Relaxed structures: Ta4Ru

Films of Ta4Ru with (110) faces were cut to different thicknesses. Each has the bulk's composition, and bare surfaces. Indices refer to the conventional cell of the ordered crystal (I4/m). On the cubic axes of the simpler crystal in which Ru and Ta aren't told apart, (110) is of the type {310}. The in-plane lattice was held at the bulk's, and all atoms relaxed.

Ta4Ru (I4/m), relaxed in r2SCAN+D3(BJ)-ATM:
{"group": "I4/m", "cell": {"a": 7.273, "c": 3.195}, "sites": [["Ru", "2a", 0, 0, 0], ["Ta", "8h", 0.0958, 0.7057, 0.5]]}

The (110) surface of Ta4Ru (I4/m), 5.1 Å film, relaxed in r2SCAN:
5
Lattice="5.3985 0.0117 0 -0.9553 3.0545 0 0 0 17.0008" pbc="T T F"
Ta 1.008 0.315 6.675
Ta 2.534 2.469 7.438
Ru -0.478 1.527 8.5
Ta 1.909 0.597 9.563
Ta 3.436 2.751 10.326

The (110) surface of Ta4Ru (I4/m), 5.1 Å film, relaxed in PBEsol:
5
Lattice="5.3549 0 0 -0.9542 3.051 0 0 0 17.0008" pbc="T T F"
Ta 1.016 0.318 6.707
Ta 2.536 2.468 7.456
Ru -0.477 1.526 8.5
Ta 1.865 0.583 9.545
Ta 3.384 2.733 10.294

The (110) surface of Ta4Ru (I4/m), 5.1 Å film, relaxed in r2SCAN+D3(BJ)-ATM:
5
Lattice="5.3852 0.0105 0 -0.9536 3.0492 0 0 0 17.0008" pbc="T T F"
Ta 0.992 0.31 6.667
Ta 2.521 2.462 7.437
Ru -0.477 1.525 8.5
Ta 1.91 0.597 9.564
Ta 3.44 2.749 10.334

The (110) surface of Ta4Ru (I4/m), 10.2 Å film, relaxed in r2SCAN:
10
Lattice="5.3985 0.0117 0 -0.9553 3.0545 0 0 0 22.1115" pbc="T T F"
Ta 0.855 0.267 6.642
Ta 2.448 2.442 7.404
Ru 4.895 1.531 8.498
Ta 1.94 0.607 9.494
Ta 3.462 2.759 10.51
Ta 0.503 1.834 11.602
Ta 2.981 0.932 12.617
Ru 0.026 0.008 13.614
Ta 1.517 2.151 14.708
Ta 4.066 1.272 15.47

The (110) surface of Ta4Ru (I4/m), 10.2 Å film, relaxed in PBEsol:
10
Lattice="5.3549 0 0 -0.9542 3.051 0 0 0 22.1115" pbc="T T F"
Ta 0.852 0.267 6.683
Ta 2.43 2.435 7.438
Ru 4.857 1.519 8.528
Ta 1.934 0.605 9.503
Ta 3.429 2.747 10.52
Ta 0.494 1.829 11.592
Ta 2.944 0.921 12.609
Ru 0.02 0.006 13.584
Ta 1.494 2.142 14.674
Ta 4.026 1.259 15.429

The (110) surface of Ta4Ru (I4/m), 10.2 Å film, relaxed in r2SCAN+D3(BJ)-ATM:
10
Lattice="5.3852 0.0105 0 -0.9536 3.0492 0 0 0 22.1115" pbc="T T F"
Ta 0.853 0.267 6.643
Ta 2.445 2.438 7.408
Ru 4.885 1.528 8.506
Ta 1.936 0.605 9.498
Ta 3.453 2.754 10.51
Ta 0.502 1.831 11.602
Ta 2.973 0.93 12.614
Ru 0.024 0.007 13.605
Ta 1.51 2.146 14.704
Ta 4.055 1.268 15.469

The (110) surface of Ta4Ru (I4/m), 15.3 Å film, relaxed in r2SCAN:
15
Lattice="5.3985 0.0117 0 -0.9553 3.0545 0 0 0 27.2223" pbc="T T F"
Ta 0.86 0.269 6.616
Ta 2.455 2.444 7.383
Ru 4.898 1.532 8.468
Ta 1.933 0.604 9.476
Ta 3.457 2.758 10.483
Ta 0.492 1.831 11.599
Ta 2.998 0.938 12.591
Ru 0 0 13.611
Ta 1.445 2.129 14.631
Ta 3.951 1.236 15.623
Ta 0.986 0.308 16.74
Ta 2.511 2.462 17.746
Ru -0.455 1.534 18.755
Ta 1.988 0.622 19.84
Ta 3.583 2.797 20.606

The (110) surface of Ta4Ru (I4/m), 15.3 Å film, relaxed in PBEsol:
15
Lattice="5.3549 0 0 -0.9542 3.051 0 0 0 27.2223" pbc="T T F"
Ta 0.861 0.269 6.686
Ta 2.44 2.438 7.441
Ru 4.864 1.521 8.523
Ta 1.93 0.604 9.51
Ta 3.428 2.747 10.517
Ta 0.488 1.827 11.61
Ta 2.965 0.927 12.6
Ru 0 0 13.611
Ta 1.435 2.124 14.623
Ta 3.913 1.224 15.612
Ta 0.972 0.304 16.705
Ta 2.471 2.447 17.712
Ru -0.463 1.53 18.7
Ta 1.961 0.613 19.781
Ta 3.54 2.782 20.537

The (110) surface of Ta4Ru (I4/m), 15.3 Å film, relaxed in r2SCAN+D3(BJ)-ATM:
15
Lattice="5.3852 0.0105 0 -0.9536 3.0492 0 0 0 27.2223" pbc="T T F"
Ta 0.858 0.268 6.625
Ta 2.453 2.441 7.393
Ru 4.887 1.529 8.483
Ta 1.928 0.603 9.486
Ta 3.448 2.752 10.491
Ta 0.49 1.827 11.604
Ta 2.99 0.935 12.593
Ru 0 0 13.611
Ta 1.442 2.125 14.629
Ta 3.941 1.233 15.618
Ta 0.984 0.308 16.731
Ta 2.503 2.457 17.736
Ru -0.456 1.531 18.74
Ta 1.979 0.619 19.83
Ta 3.573 2.791 20.597
